Trigonal Ti3Se5S from first principles

This crystal was built from TiSe2 (P-3m1) by replacing 16.7% of the Se by S in an ordered pattern.

The geometry is from r2SCAN+D3(BJ) (500 eV cutoff) under symmetry constraints. Values from the hybrid HSE06+D3(BJ) and rVV10 follow a separate relaxation.

Computing times, on virtual CPUs of a shared AMD EPYC server
Method | k-points | One run
r2SCAN+D3(BJ) | 6×6×6 | 80 s on 1 CPU
rVV10 | 6×6×6 | 54 s on 1 CPU
HSE06+D3(BJ) | 6×6×6 | 2.7 min on 6 CPUs
PBEsol+DMFT (w2dynamics) | 6×6×6 | not given
One run is the wall time to compute the 9-atom cell from scratch, at fixed geometry with those k-points, plus any analysis of its bands, orbitals and charges, which differs between methods. DMFT's k-points and times are for primitive cells, which can have fewer atoms, and one run covers its bands and all the iterations of its loop.

The formation energy's elemental references include the S8 molecule. HSE06+D3(BJ): In tests on layered crystals, this functional made a layer's own lattice about 1% too small, and put the layers about 3% too close. HSE06+D3(BJ) tends to make a metal's bands too wide and its moments too large, so a GGA is often nearer to measurement. The density of states is a broadened average over interpolated bands, and can be 20% or more from the value at the Fermi level itself.

The crystal is trigonal (P31m). Its primitive cell in extended XYZ format, in Å:
9
Lattice="0 0 -6.0213 5.2628 3.0385 0 5.2628 -3.0385 0" pbc="T T T"
Ti 5.263 -3.01 -5.992
Ti 3.533 -0.014 -5.992
Ti 6.993 -0.014 -5.992
S 5.263 -1.013 -4.641
Se 3.509 2.026 -4.478
Se 1.754 -1.013 -4.478
Se 1.765 1.006 -1.519
Se 5.263 1.026 -1.519
Se 8.76 1.006 -1.519

At 0 K, r2SCAN+D3(BJ) finds no imaginary vibration at the zone centre.

Formation energy (eV/atom): r2SCAN+D3(BJ) gives −1.350, HSE06+D3(BJ) gives −1.335, rVV10 gives −1.143
Volume per atom (Å³): r2SCAN+D3(BJ) gives 21.40, HSE06+D3(BJ) gives 19.88, rVV10 gives 22.02
Bulk modulus (GPa): HSE06+D3(BJ) gives 47, rVV10 gives 39
Density of states within 0.4 eV of E_F (states/eV per atom): r2SCAN+D3(BJ) gives 0.29, HSE06+D3(BJ) gives 0.16, rVV10 gives 0.40

It has no band gap in r2SCAN+D3(BJ), and the states at the Fermi level are mainly Ti d and Se p. It has none in HSE06+D3(BJ) either. The tight-binding model GFN1-xTB has no result, as it relaxes the crystal to another structure. Dynamical mean-field theory (PBEsol+DMFT in w2dynamics; U = 3.7 eV and J = 0.57 eV on Ti d; a static U of 3 eV on S p and 3 eV on Se p) describes the paramagnet at 600 K. Such results depend on U and J, and some true Mott insulators stay metals. The paramagnet is a Fermi liquid. It has a mass enhancement of 1.1 and no large unscreened d moment.